Relaxed structures: Y2Ag2ZrTiS8

In Y2Ag2ZrTiS8, every Ti atom was replaced by Sn or Hf. Each began in the structure of Y2Ag2ZrTiS8, and the atoms and the lattice relaxed within its symmetry.

Y2Ag2ZrTiS8 (C2/m), relaxed in SCAN+rVV10 (VASP):
{"group": "C2/m", "cell": {"a": 13.062, "b": 7.814, "c": 7.424, "beta": 123.82}, "sites": [["Ag", "4i", 0.116, 0, 0.3773], ["S", "4i", 0.224, 0.5, 0.222], ["S", "4i", 0.2345, 0.5, 0.7367], ["S", "8j", 0, 0.2789, 0.2412], ["Ti", "2b", 0, 0.5, 0], ["Y", "4e", 0.25, 0.25, 0], ["Zr", "2d", 0, 0.5, 0.5]]}

Y2Ag2ZrSnS8 (C2/m), relaxed in PBEsol (Quantum ESPRESSO):
{"group": "C2/m", "cell": {"a": 13.148, "b": 7.804, "c": 7.611, "beta": 124.67}, "sites": [["Ag", "4i", 0.1239, 0, 0.3804], ["S", "4i", 0.2345, 0.5, 0.7388], ["S", "4i", 0.2345, 0.5, 0.2248], ["S", "8j", 0.0009, 0.272, 0.2467], ["Sn", "2d", 0, 0.5, 0.5], ["Y", "4e", 0.25, 0.25, 0], ["Zr", "2b", 0, 0.5, 0]]}

Y2Ag2ZrSnS8 (C2/m), relaxed in r2SCAN (VASP):
{"group": "C2/m", "cell": {"a": 13.338, "b": 7.912, "c": 7.681, "beta": 124.73}, "sites": [["Ag", "4i", 0.1238, 0, 0.3792], ["S", "4i", 0.2315, 0.5, 0.7372], ["S", "4i", 0.233, 0.5, 0.2219], ["S", "8j", 0.0002, 0.2745, 0.7526], ["Sn", "2d", 0, 0.5, 0.5], ["Y", "4e", 0.25, 0.25, 0], ["Zr", "2b", 0, 0.5, 0]]}

Y2Ag2ZrSnS8 (C2/m), relaxed in SCAN+rVV10 (VASP):
{"group": "C2/m", "cell": {"a": 13.266, "b": 7.865, "c": 7.669, "beta": 124.91}, "sites": [["Ag", "4i", 0.1257, 0, 0.3813], ["S", "4i", 0.2329, 0.5, 0.7384], ["S", "4i", 0.2343, 0.5, 0.223], ["S", "8j", 0.0009, 0.2735, 0.2485], ["Sn", "2d", 0, 0.5, 0.5], ["Y", "4e", 0.25, 0.25, 0], ["Zr", "2b", 0, 0.5, 0]]}

Y2Ag2HfZrS8 (C2/m), relaxed in PBEsol (Quantum ESPRESSO):
{"group": "C2/m", "cell": {"a": 13.2, "b": 7.779, "c": 7.492, "beta": 124.57}, "sites": [["Ag", "4i", 0.1211, 0.5, 0.3713], ["Hf", "2c", 0, 0, 0.5], ["S", "4i", 0.232, 0, 0.7364], ["S", "4i", 0.2329, 0, 0.2281], ["S", "8j", 0.0003, 0.226, 0.7488], ["Y", "4e", 0.25, 0.25, 0], ["Zr", "2a", 0, 0, 0]]}

Y2Ag2HfZrS8 (C2/m), relaxed in r2SCAN (VASP):
{"group": "C2/m", "cell": {"a": 13.35, "b": 7.884, "c": 7.579, "beta": 124.46}, "sites": [["Ag", "4i", 0.1213, 0, 0.3721], ["Hf", "2b", 0, 0.5, 0], ["S", "4i", 0.2299, 0.5, 0.2238], ["S", "4i", 0.2319, 0.5, 0.7383], ["S", "8j", 0.0012, 0.2766, 0.7538], ["Y", "4e", 0.25, 0.25, 0], ["Zr", "2d", 0, 0.5, 0.5]]}

Y2Ag2HfZrS8 (C2/m), relaxed in SCAN+rVV10 (VASP):
{"group": "C2/m", "cell": {"a": 13.257, "b": 7.848, "c": 7.536, "beta": 124.52}, "sites": [["Ag", "4i", 0.1184, 0, 0.3691], ["Hf", "2b", 0, 0.5, 0], ["S", "4i", 0.2307, 0.5, 0.226], ["S", "4i", 0.2332, 0.5, 0.7385], ["S", "8j", 0.0005, 0.2762, 0.7534], ["Y", "4e", 0.25, 0.25, 0], ["Zr", "2d", 0, 0.5, 0.5]]}
